Computed properties of KGaS2 (C2)

KGaS2 was modelled from KAlS2 (C2) by replacing Al by Ga.

VASP relaxed the cell in r2SCAN, with PBE PAW potentials (S, K_sv, Ga_d), a 450 eV cutoff, Gaussian smearing of 0.02 eV. A copy was also relaxed with the hybrid HSE06 (VASP), PBEsol (VASP) and the machine-learned potential PET-MAD-S 1.6.

Computing times, on virtual CPUs of a shared AMD EPYC server
Method | k-points | One run
r2SCAN (VASP) | 4×4×5 | 4.4 min on 2 CPUs
PBEsol (VASP) | 4×4×5 | 3.9 min on 1 CPU
mBEEF (VASP) | 4×4×5 | 10 min on 1 CPU
HSE06 (VASP) | 3×3×3 | 10 min on 16 CPUs
r2SCAN0 (VASP) | 2×2×3 | 3.1 min on 4 CPUs
PET-MAD-S 1.6 | n/a | under 1 s on 1 CPU
One run is the wall time to compute the 8-atom cell from scratch, at fixed geometry with those k-points, plus any analysis of its bands, orbitals and charges, which differs between methods. Semilocal runs correct the energies, forces and stresses of HSE06 (VASP) for a coarse k-mesh, and a single run's time leaves them out.

The formation energy's elemental references include the S8 molecule. The HSE06 k-mesh is coarse, which can put its gap about 0.05 eV off.

The crystal is monoclinic (C2). Its primitive cell in extended XYZ format, in Å:
8
Lattice="6.0252 -3.4974 -0.0238 6.0252 3.4974 -0.0238 -1.3819 0 5.8238" pbc="T T T"
Ga 6.025 0.631 -0.024
Ga 5.334 0.643 2.888
S 6.153 1.904 4.622
S 4.516 1.904 1.154
S 6.926 -0.495 1.74
S 3.742 -0.495 4.036
K 1.603 -0.068 1.675
K 9.066 -0.068 4.101

Property | r2SCAN | HSE06 | PBEsol | PET-MAD-S 1.6
Band gap (eV) | 3.62 | 4.16 | 3.04 | n/a
Formation energy (eV/atom) | −1.173 | −1.109 | −1.004 | −1.204
Volume per atom (Å³) | 30.65 | 31.44 | 30.00 | 30.72
Bulk modulus (GPa) | n/a | n/a | n/a | 17
Harmonic-mean electron mass (m_e) | 0.370 | 0.357 | 0.351 | n/a
Harmonic-mean hole mass (m_e) | 1.92 | n/a | n/a | n/a

In r2SCAN the gap is nearly direct; the valence edge is mainly S p; the conduction edge is mainly S s and Ga s.

At 0 K, PET-MAD-S 1.6 finds no imaginary vibration in a supercell of 64 atoms.